Relaxed structures: Ba3Sn5

Biaxial strain was applied to Ba3Sn5 in the (001) plane. Positive strain is tensile. The atoms and the rest of the lattice relaxed, so that the only stress is the imposed one.

Ba3Sn5 (Cmcm), relaxed in r2SCAN (VASP):
{"group": "Cmcm", "cell": {"a": 11.107, "b": 9.127, "c": 11.221}, "sites": [["Ba", "4c", 0, 0.1501, 0.25], ["Ba", "8e", 0.2058, 0.5, 0], ["Sn", "4c", 0, 0.4464, 0.75], ["Sn", "8f", 0, 0.1938, 0.5612], ["Sn", "8g", 0.1905, 0.214, 0.75]]}

Ba3Sn5 (Cmcm), relaxed in PBEsol (GPAW):
{"group": "Cmcm", "cell": {"a": 10.94, "b": 8.903, "c": 11.06}, "sites": [["Ba", "4c", 0, 0.1494, 0.75], ["Ba", "8e", 0.2055, 0.5, 0], ["Sn", "4c", 0, 0.4518, 0.25], ["Sn", "8f", 0, 0.1925, 0.0605], ["Sn", "8g", 0.1938, 0.2125, 0.25]]}

Ba3Sn5 (Cmcm), relaxed in SG4 (VASP):
{"group": "Cmcm", "cell": {"a": 10.914, "b": 8.865, "c": 11.042}, "sites": [["Ba", "4c", 0, 0.1479, 0.75], ["Ba", "8e", 0.2057, 0.5, 0], ["Sn", "4c", 0, 0.4538, 0.25], ["Sn", "8f", 0, 0.1928, 0.0602], ["Sn", "8g", 0.1946, 0.2127, 0.25]]}

Ba3Sn5 (Cmcm), relaxed in PBEsol+D3 (SIESTA):
{"group": "Cmcm", "cell": {"a": 10.859, "b": 8.866, "c": 10.991}, "sites": [["Ba", "4c", 0, 0.1444, 0.75], ["Ba", "8e", 0.2063, 0.5, 0], ["Sn", "4c", 0, 0.4577, 0.25], ["Sn", "8f", 0, 0.1946, 0.0585], ["Sn", "8g", 0.1974, 0.215, 0.25]]}

Ba3Sn5 (Cmcm), +1% biaxial strain in the (001) plane, relaxed in r2SCAN (VASP):
{"group": "Cmcm", "cell": {"a": 11.218, "b": 9.219, "c": 11.167}, "sites": [["Ba", "4c", 0, 0.1491, 0.75], ["Ba", "8e", 0.2061, 0.5, 0], ["Sn", "4c", 0, 0.4453, 0.25], ["Sn", "8f", 0, 0.1956, 0.0612], ["Sn", "8g", 0.1901, 0.2153, 0.25]]}

Ba3Sn5 (Cmcm), +1% biaxial strain in the (001) plane, relaxed in PBEsol (GPAW):
{"group": "Cmcm", "cell": {"a": 11.056, "b": 8.992, "c": 11.01}, "sites": [["Ba", "4c", 0, 0.1486, 0.75], ["Ba", "8e", 0.206, 0.5, 0], ["Sn", "4c", 0, 0.451, 0.25], ["Sn", "8f", 0, 0.1944, 0.0605], ["Sn", "8g", 0.1933, 0.2141, 0.25]]}

Ba3Sn5 (Cmcm), +1% biaxial strain in the (001) plane, relaxed in SG4 (VASP):
{"group": "Cmcm", "cell": {"a": 11.022, "b": 8.954, "c": 10.994}, "sites": [["Ba", "4c", 0, 0.1474, 0.75], ["Ba", "8e", 0.206, 0.5, 0], ["Sn", "4c", 0, 0.4528, 0.25], ["Sn", "8f", 0, 0.1945, 0.0602], ["Sn", "8g", 0.1941, 0.214, 0.25]]}

Ba3Sn5 (Cmcm), +1% biaxial strain in the (001) plane, relaxed in PBEsol+D3 (SIESTA):
{"group": "Cmcm", "cell": {"a": 10.966, "b": 8.955, "c": 10.939}, "sites": [["Ba", "4c", 0, 0.1437, 0.25], ["Ba", "8e", 0.2068, 0.5, 0], ["Sn", "4c", 0, 0.4568, 0.75], ["Sn", "8f", 0, 0.1966, 0.5587], ["Sn", "8g", 0.1972, 0.2164, 0.75]]}

Ba3Sn5 (Cmcm), +2% biaxial strain in the (001) plane, relaxed in r2SCAN (VASP):
{"group": "Cmcm", "cell": {"a": 11.329, "b": 9.31, "c": 11.114}, "sites": [["Ba", "4c", 0, 0.148, 0.75], ["Ba", "8e", 0.2063, 0.5, 0], ["Sn", "4c", 0, 0.444, 0.25], ["Sn", "8f", 0, 0.1973, 0.0611], ["Sn", "8g", 0.1898, 0.2165, 0.25]]}

Ba3Sn5 (Cmcm), +2% biaxial strain in the (001) plane, relaxed in PBEsol (GPAW):
{"group": "Cmcm", "cell": {"a": 11.165, "b": 9.081, "c": 10.961}, "sites": [["Ba", "4c", 0, 0.1485, 0.75], ["Ba", "8e", 0.2061, 0.5, 0], ["Sn", "4c", 0, 0.4497, 0.25], ["Sn", "8f", 0, 0.1957, 0.0606], ["Sn", "8g", 0.1927, 0.2152, 0.25]]}

Ba3Sn5 (Cmcm), +2% biaxial strain in the (001) plane, relaxed in SG4 (VASP):
{"group": "Cmcm", "cell": {"a": 11.131, "b": 9.042, "c": 10.946}, "sites": [["Ba", "4c", 0, 0.1463, 0.25], ["Ba", "8e", 0.2064, 0.5, 0], ["Sn", "4c", 0, 0.4521, 0.75], ["Sn", "8f", 0, 0.1966, 0.5603], ["Sn", "8g", 0.1937, 0.2155, 0.75]]}

Ba3Sn5 (Cmcm), +2% biaxial strain in the (001) plane, relaxed in PBEsol+D3 (SIESTA):
{"group": "Cmcm", "cell": {"a": 11.075, "b": 9.044, "c": 10.878}, "sites": [["Ba", "4c", 0, 0.1422, 0.25], ["Ba", "8e", 0.2079, 0.5, 0], ["Sn", "4c", 0, 0.4571, 0.75], ["Sn", "8f", 0, 0.2, 0.5593], ["Sn", "8g", 0.1975, 0.2187, 0.75]]}

Ba3Sn5 (Cmcm), +3% biaxial strain in the (001) plane, relaxed in r2SCAN (VASP):
{"group": "Cmcm", "cell": {"a": 11.44, "b": 9.401, "c": 11.061}, "sites": [["Ba", "4c", 0, 0.1464, 0.25], ["Ba", "8e", 0.2062, 0.5, 0], ["Sn", "4c", 0, 0.4427, 0.75], ["Sn", "8f", 0, 0.199, 0.5611], ["Sn", "8g", 0.1894, 0.2176, 0.75]]}

Ba3Sn5 (Cmcm), +3% biaxial strain in the (001) plane, relaxed in PBEsol (GPAW):
{"group": "Cmcm", "cell": {"a": 11.275, "b": 9.17, "c": 10.913}, "sites": [["Ba", "4c", 0, 0.1473, 0.75], ["Ba", "8e", 0.2062, 0.5, 0], ["Sn", "4c", 0, 0.4488, 0.25], ["Sn", "8f", 0, 0.1976, 0.0607], ["Sn", "8g", 0.1923, 0.2163, 0.25]]}

Ba3Sn5 (Cmcm), +3% biaxial strain in the (001) plane, relaxed in SG4 (VASP):
{"group": "Cmcm", "cell": {"a": 11.24, "b": 9.131, "c": 10.898}, "sites": [["Ba", "4c", 0, 0.1449, 0.25], ["Ba", "8e", 0.2067, 0.5, 0], ["Sn", "4c", 0, 0.4513, 0.75], ["Sn", "8f", 0, 0.1989, 0.5605], ["Sn", "8g", 0.1933, 0.2166, 0.75]]}

Ba3Sn5 (Cmcm), +3% biaxial strain in the (001) plane, relaxed in PBEsol+D3 (SIESTA):
{"group": "Cmcm", "cell": {"a": 11.183, "b": 9.133, "c": 10.826}, "sites": [["Ba", "4c", 0, 0.1411, 0.25], ["Ba", "8e", 0.2085, 0.5, 0], ["Sn", "4c", 0, 0.4571, 0.75], ["Sn", "8f", 0, 0.2024, 0.5596], ["Sn", "8g", 0.1975, 0.2203, 0.75]]}

Ba3Sn5 (Cmcm), +3% biaxial strain in the (001) plane, other dimensions held, relaxed in r2SCAN (VASP):
{"group": "Cmcm", "cell": {"a": 11.44, "b": 9.401, "c": 11.22}, "sites": [["Ba", "4c", 0, 0.1486, 0.25], ["Ba", "8e", 0.2057, 0.5, 0], ["Sn", "4c", 0, 0.4408, 0.75], ["Sn", "8f", 0, 0.197, 0.5616], ["Sn", "8g", 0.1886, 0.2155, 0.75]]}

Ba3Sn5 (Cmcm), +3% biaxial strain in the (001) plane, other dimensions held, relaxed in PBEsol (GPAW):
{"group": "Cmcm", "cell": {"a": 11.275, "b": 9.17, "c": 11.058}, "sites": [["Ba", "4c", 0, 0.1489, 0.75], ["Ba", "8e", 0.2057, 0.5, 0], ["Sn", "4c", 0, 0.4467, 0.25], ["Sn", "8f", 0, 0.1962, 0.0609], ["Sn", "8g", 0.1914, 0.2139, 0.25]]}

Ba3Sn5 (Cmcm), +3% biaxial strain in the (001) plane, other dimensions held, relaxed in SG4 (VASP):
{"group": "Cmcm", "cell": {"a": 11.24, "b": 9.131, "c": 11.044}, "sites": [["Ba", "4c", 0, 0.1476, 0.25], ["Ba", "8e", 0.206, 0.5, 0], ["Sn", "4c", 0, 0.4488, 0.75], ["Sn", "8f", 0, 0.1963, 0.5605], ["Sn", "8g", 0.1921, 0.2143, 0.75]]}

Ba3Sn5 (Cmcm), +3% biaxial strain in the (001) plane, other dimensions held, relaxed in PBEsol+D3 (SIESTA):
{"group": "Cmcm", "cell": {"a": 11.183, "b": 9.133, "c": 10.993}, "sites": [["Ba", "4c", 0, 0.144, 0.25], ["Ba", "8e", 0.2066, 0.5, 0], ["Sn", "4c", 0, 0.4524, 0.75], ["Sn", "8f", 0, 0.1985, 0.5588], ["Sn", "8g", 0.1956, 0.2162, 0.75]]}
